Orthorhombic PbMgSe2 from first principles

PbMgSe2 was modelled from PbZnSe2 (Pmn21; itself made from InS by substitution) by replacing Zn by Mg.

rev-vdW-DF2: plane-wave DFT (VASP), gave the structure
HSE06: hybrid DFT (VASP), at the rev-vdW-DF2 geometry
r2SCAN+rVV10: meta-GGA DFT (VASP), relaxed for itself

Computing times, on virtual CPUs of a shared Intel Xeon server
Method | k-points | One run
rev-vdW-DF2 (VASP) | 6×2×6 | 2.7 min on 1 CPU
r2SCAN+rVV10 (VASP) | 6×2×6 | 3.3 min on 4 CPUs
HSE06 (VASP) | 3×1×3 | 2.7 min on 1 CPU
One run is the wall time to compute the 8-atom cell from scratch, at fixed geometry with those k-points, plus any analysis of its bands, orbitals and charges, which differs between methods.

Spin-orbit coupling is left out of the properties listed below, though the crystal holds Pb.

Property | Method and value
Band gap (eV) | rev-vdW-DF2 gives 0.86, HSE06 gives 1.54, r2SCAN+rVV10 gives 1.23
Formation energy (eV/atom) | rev-vdW-DF2 gives −0.801, r2SCAN+rVV10 gives −0.933
Volume per atom (Å³) | rev-vdW-DF2 gives 28.96, r2SCAN+rVV10 gives 28.82
Bulk modulus (GPa) | rev-vdW-DF2 gives 24, r2SCAN+rVV10 gives 25
Harmonic-mean electron mass (m_e) | rev-vdW-DF2 gives 0.293, r2SCAN+rVV10 gives 0.288
Harmonic-mean hole mass (m_e) | rev-vdW-DF2 gives 0.22, r2SCAN+rVV10 gives 0.23

In rev-vdW-DF2 the gap is indirect; the valence edge is mainly Se p and Pb s; the conduction edge is mainly Pb p and Se s.

At 0 K, rev-vdW-DF2 finds no imaginary vibration at the zone centre, though r2SCAN+rVV10 finds a vibration that is very soft or unstable.

The crystal is orthorhombic (Pmmn). Its primitive cell in extended XYZ format, in Å:
8
Lattice="4.34 0 0 0 11.8356 0 0 0 4.5107" pbc="T T T"
Mg 0 5.825 0.564
Mg 2.17 6.011 2.819
Se 0 1.408 0.564
Se 0 4.558 2.819
Se 2.17 10.427 2.819
Se 2.17 7.278 0.564
Pb 0 10.424 0.564
Pb 2.17 1.412 2.819

Pb has 5 Se at 2.82 to 3.13 Å.